Relaxed structures: YScAg

In YScAg, every Ag atom was replaced by Cu, Cd or Au. Each began in the structure of YScAg, and the atoms and the lattice relaxed within its symmetry.

YScAg (I4mm), relaxed in PBEsol (our DFT code):
{"group": "I4mm", "cell": {"a": 3.427, "c": 11.968}, "sites": [["Ag", "2a", 0, 0, 0.3315], ["Sc", "2a", 0, 0, 0.7004], ["Y", "2a", 0, 0, 0.9986]]}

YScAg (I4mm), relaxed in AM05 (Quantum ESPRESSO):
{"group": "I4mm", "cell": {"a": 3.431, "c": 11.998}, "sites": [["Ag", "2a", 0, 0, 0.3317], ["Sc", "2a", 0, 0, 0.7006], ["Y", "2a", 0, 0, 0.9982]]}

YScAg (I4mm), relaxed in LAK (VASP):
{"group": "I4mm", "cell": {"a": 3.525, "c": 12.545}, "sites": [["Ag", "2a", 0, 0, 0.3315], ["Sc", "2a", 0, 0, 0.7023], ["Y", "2a", 0, 0, 0.9967]]}

YScAg (I4mm), relaxed in OFR2 (VASP):
{"group": "I4mm", "cell": {"a": 3.435, "c": 12.115}, "sites": [["Ag", "2a", 0, 0, 0.3321], ["Sc", "2a", 0, 0, 0.7017], ["Y", "2a", 0, 0, 0.9967]]}

YScAg (I4mm), relaxed in HSE06 (our DFT code):
{"group": "I4mm", "cell": {"a": 3.471, "c": 12.453}, "sites": [["Ag", "2a", 0, 0, 0.3306], ["Sc", "2a", 0, 0, 0.7061], ["Y", "2a", 0, 0, 0.9938]]}

YScAg (I4mm), relaxed in HSEsol (our DFT code):
{"group": "I4mm", "cell": {"a": 3.43, "c": 12.345}, "sites": [["Ag", "2a", 0, 0, 0.3303], ["Sc", "2a", 0, 0, 0.7066], ["Y", "2a", 0, 0, 0.9936]]}

YScCu (I4mm), relaxed in AM05 (Quantum ESPRESSO):
{"group": "I4mm", "cell": {"a": 3.315, "c": 11.78}, "sites": [["Cu", "2a", 0, 0, 0.33], ["Sc", "2a", 0, 0, 0.7109], ["Y", "2a", 0, 0, 0.9895]]}

YScCu (I4mm), relaxed in LAK (VASP):
{"group": "I4mm", "cell": {"a": 3.407, "c": 12.214}, "sites": [["Cu", "2a", 0, 0, 0.33], ["Sc", "2a", 0, 0, 0.7132], ["Y", "2a", 0, 0, 0.9873]]}

YScCu (I4mm), relaxed in OFR2 (VASP):
{"group": "I4mm", "cell": {"a": 3.329, "c": 11.871}, "sites": [["Cu", "2a", 0, 0, 0.3307], ["Sc", "2a", 0, 0, 0.7121], ["Y", "2a", 0, 0, 0.9877]]}

YScCu (I4mm), relaxed in HSE06 (our DFT code):
{"group": "I4mm", "cell": {"a": 3.361, "c": 12.141}, "sites": [["Cu", "2a", 0, 0, 0.3299], ["Sc", "2a", 0, 0, 0.7128], ["Y", "2a", 0, 0, 0.9878]]}

YScCu (I4mm), relaxed in HSEsol (our DFT code):
{"group": "I4mm", "cell": {"a": 3.321, "c": 12.024}, "sites": [["Cu", "2a", 0, 0, 0.3295], ["Sc", "2a", 0, 0, 0.7132], ["Y", "2a", 0, 0, 0.9878]]}

YScCd (I4mm), relaxed in PBEsol (our DFT code):
{"group": "I4mm", "cell": {"a": 3.435, "c": 12.51}, "sites": [["Cd", "2a", 0, 0, 0.334], ["Sc", "2a", 0, 0, 0.6917], ["Y", "2a", 0, 0, 0.0048]]}

YScCd (I4mm), relaxed in AM05 (Quantum ESPRESSO):
{"group": "I4mm", "cell": {"a": 3.437, "c": 12.501}, "sites": [["Cd", "2a", 0, 0, 0.3342], ["Sc", "2a", 0, 0, 0.6918], ["Y", "2a", 0, 0, 0.0045]]}

YScCd (I4mm), relaxed in LAK (VASP):
{"group": "I4mm", "cell": {"a": 3.591, "c": 12.686}, "sites": [["Cd", "2a", 0, 0, 0.3333], ["Sc", "2a", 0, 0, 0.694], ["Y", "2a", 0, 0, 0.0032]]}

YScCd (I4mm), relaxed in OFR2 (VASP):
{"group": "I4mm", "cell": {"a": 3.479, "c": 12.451}, "sites": [["Cd", "2a", 0, 0, 0.3341], ["Sc", "2a", 0, 0, 0.6939], ["Y", "2a", 0, 0, 0.0025]]}

YScCd (I4mm), relaxed in HSE06 (our DFT code):
{"group": "I4mm", "cell": {"a": 3.555, "c": 12.392}, "sites": [["Cd", "2a", 0, 0, 0.3329], ["Sc", "2a", 0, 0, 0.6955], ["Y", "2a", 0, 0, 0.0021]]}

YScCd (I4mm), relaxed in HSEsol (our DFT code):
{"group": "I4mm", "cell": {"a": 3.515, "c": 12.252}, "sites": [["Cd", "2a", 0, 0, 0.3327], ["Sc", "2a", 0, 0, 0.6963], ["Y", "2a", 0, 0, 0.0015]]}

YScAu (I4mm), relaxed in PBEsol (our DFT code):
{"group": "I4mm", "cell": {"a": 3.421, "c": 11.906}, "sites": [["Au", "2a", 0, 0, 0.3299], ["Sc", "2a", 0, 0, 0.7057], ["Y", "2a", 0, 0, 0.9949]]}

YScAu (I4mm), relaxed in AM05 (Quantum ESPRESSO):
{"group": "I4mm", "cell": {"a": 3.422, "c": 11.957}, "sites": [["Au", "2a", 0, 0, 0.3302], ["Sc", "2a", 0, 0, 0.7057], ["Y", "2a", 0, 0, 0.9946]]}

YScAu (I4mm), relaxed in LAK (VASP):
{"group": "I4mm", "cell": {"a": 3.492, "c": 12.428}, "sites": [["Au", "2a", 0, 0, 0.3288], ["Sc", "2a", 0, 0, 0.7088], ["Y", "2a", 0, 0, 0.9929]]}

YScAu (I4mm), relaxed in OFR2 (VASP):
{"group": "I4mm", "cell": {"a": 3.419, "c": 12.103}, "sites": [["Au", "2a", 0, 0, 0.3303], ["Sc", "2a", 0, 0, 0.7073], ["Y", "2a", 0, 0, 0.993]]}

YScAu (I4mm), relaxed in HSE06 (our DFT code):
{"group": "I4mm", "cell": {"a": 3.448, "c": 12.42}, "sites": [["Au", "2a", 0, 0, 0.3281], ["Sc", "2a", 0, 0, 0.7119], ["Y", "2a", 0, 0, 0.9905]]}

YScAu (I4mm), relaxed in HSEsol (our DFT code):
{"group": "I4mm", "cell": {"a": 3.412, "c": 12.322}, "sites": [["Au", "2a", 0, 0, 0.328], ["Sc", "2a", 0, 0, 0.7119], ["Y", "2a", 0, 0, 0.9905]]}

YScCu (I4mm), held on the lattice of YScAg, spin-polarized, relaxed in r2SCAN (our DFT code):
{"group": "I4mm", "cell": {"a": 3.465, "c": 12.274}, "sites": [["Cu", "2a", 0, 0, 0.3306], ["Sc", "2a", 0, 0, 0.7162], ["Y", "2a", 0, 0, 0.9838]]}

YScCu (I4mm), held on the lattice of YScAg, spin-polarized, relaxed in PBEsol (our DFT code):
{"group": "I4mm", "cell": {"a": 3.427, "c": 11.968}, "sites": [["Cu", "2a", 0, 0, 0.3298], ["Sc", "2a", 0, 0, 0.7137], ["Y", "2a", 0, 0, 0.987]]}

YScCu (I4mm), held on the lattice of YScAg, spin-polarized, relaxed in AM05 (Quantum ESPRESSO):
{"group": "I4mm", "cell": {"a": 3.431, "c": 11.998}, "sites": [["Cu", "2a", 0, 0, 0.3303], ["Sc", "2a", 0, 0, 0.7135], ["Y", "2a", 0, 0, 0.9866]]}

YScCu (I4mm), held on the lattice of YScAg, spin-polarized, relaxed in LAK (VASP):
{"group": "I4mm", "cell": {"a": 3.525, "c": 12.545}, "sites": [["Cu", "2a", 0, 0, 0.3302], ["Sc", "2a", 0, 0, 0.7149], ["Y", "2a", 0, 0, 0.9854]]}

YScCu (I4mm), held on the lattice of YScAg, spin-polarized, relaxed in HSE06 (our DFT code):
{"group": "I4mm", "cell": {"a": 3.471, "c": 12.452}, "sites": [["Cu", "2a", 0, 0, 0.3297], ["Sc", "2a", 0, 0, 0.7143], ["Y", "2a", 0, 0, 0.9866]]}

YScCu (I4mm), held on the lattice of YScAg, spin-polarized, relaxed in HSEsol (our DFT code):
{"group": "I4mm", "cell": {"a": 3.429, "c": 12.346}, "sites": [["Cu", "2a", 0, 0, 0.3295], ["Sc", "2a", 0, 0, 0.7148], ["Y", "2a", 0, 0, 0.9862]]}
